Relaxed structures: GeSi9

In GeSi9, every Ge atom was replaced by C or Sn. Each began in the structure of GeSi9, and the atoms and the lattice relaxed within its symmetry.

GeSi9 (I-4), relaxed in r2SCAN (VASP):
{"group": "I-4", "cell": {"a": 8.633, "c": 5.46}, "sites": [["Ge", "2a", 0, 0, 0], ["Si", "2d", 0, 0.5, 0.75], ["Si", "8g", 0.1, 0.3009, 0.4998], ["Si", "8g", 0.1015, 0.7975, 0.2544]]}

GeSi9 (I-4), relaxed in MS1 (VASP):
{"group": "I-4", "cell": {"a": 8.647, "c": 5.467}, "sites": [["Ge", "2a", 0, 0, 0], ["Si", "2d", 0, 0.5, 0.75], ["Si", "8g", 0.1, 0.3008, 0.4999], ["Si", "8g", 0.1014, 0.7976, 0.254]]}

GeSi9 (I-4), relaxed in WC (SIESTA):
{"group": "I-4", "cell": {"a": 8.665, "c": 5.48}, "sites": [["Ge", "2a", 0, 0, 0], ["Si", "2d", 0, 0.5, 0.75], ["Si", "8g", 0.1, 0.301, 0.4999], ["Si", "8g", 0.1016, 0.7972, 0.2548]]}

CSi9 (I-4), relaxed in r2SCAN (VASP):
{"group": "I-4", "cell": {"a": 8.22, "c": 5.223}, "sites": [["C", "2a", 0, 0, 0], ["Si", "2d", 0, 0.5, 0.75], ["Si", "8g", 0.0855, 0.8243, 0.2091], ["Si", "8g", 0.1027, 0.2898, 0.4996]]}

CSi9 (I-4), relaxed in MS1 (VASP):
{"group": "I-4", "cell": {"a": 8.233, "c": 5.228}, "sites": [["C", "2a", 0, 0, 0], ["Si", "2d", 0, 0.5, 0.75], ["Si", "8g", 0.0854, 0.8241, 0.2094], ["Si", "8g", 0.1028, 0.2898, 0.5]]}

SnSi9 (I-4), relaxed in r2SCAN (VASP):
{"group": "I-4", "cell": {"a": 8.762, "c": 5.549}, "sites": [["Si", "2d", 0, 0.5, 0.75], ["Si", "8g", 0.1, 0.3047, 0.4989], ["Si", "8g", 0.107, 0.7878, 0.2715], ["Sn", "2a", 0, 0, 0]]}

SnSi9 (I-4), relaxed in MS1 (VASP):
{"group": "I-4", "cell": {"a": 8.773, "c": 5.558}, "sites": [["Si", "2d", 0, 0.5, 0.75], ["Si", "8g", 0.0999, 0.3046, 0.4989], ["Si", "8g", 0.1071, 0.7877, 0.2717], ["Sn", "2a", 0, 0, 0]]}

SnSi9 (I-4), relaxed in WC (SIESTA):
{"group": "I-4", "cell": {"a": 8.787, "c": 5.566}, "sites": [["Si", "2d", 0, 0.5, 0.75], ["Si", "8g", 0.1001, 0.305, 0.4992], ["Si", "8g", 0.1071, 0.7876, 0.2721], ["Sn", "2a", 0, 0, 0]]}

SnSi9 (I-4), held on the lattice of GeSi9, relaxed in r2SCAN (VASP):
{"group": "I-4", "cell": {"a": 8.633, "c": 5.46}, "sites": [["Si", "2d", 0, 0.5, 0.75], ["Si", "8g", 0.1002, 0.305, 0.4992], ["Si", "8g", 0.1071, 0.7876, 0.2723], ["Sn", "2a", 0, 0, 0]]}

SnSi9 (I-4), held on the lattice of GeSi9, relaxed in MS1 (VASP):
{"group": "I-4", "cell": {"a": 8.647, "c": 5.467}, "sites": [["Si", "2d", 0, 0.5, 0.75], ["Si", "8g", 0.1002, 0.3049, 0.4992], ["Si", "8g", 0.1072, 0.7875, 0.2724], ["Sn", "2a", 0, 0, 0]]}
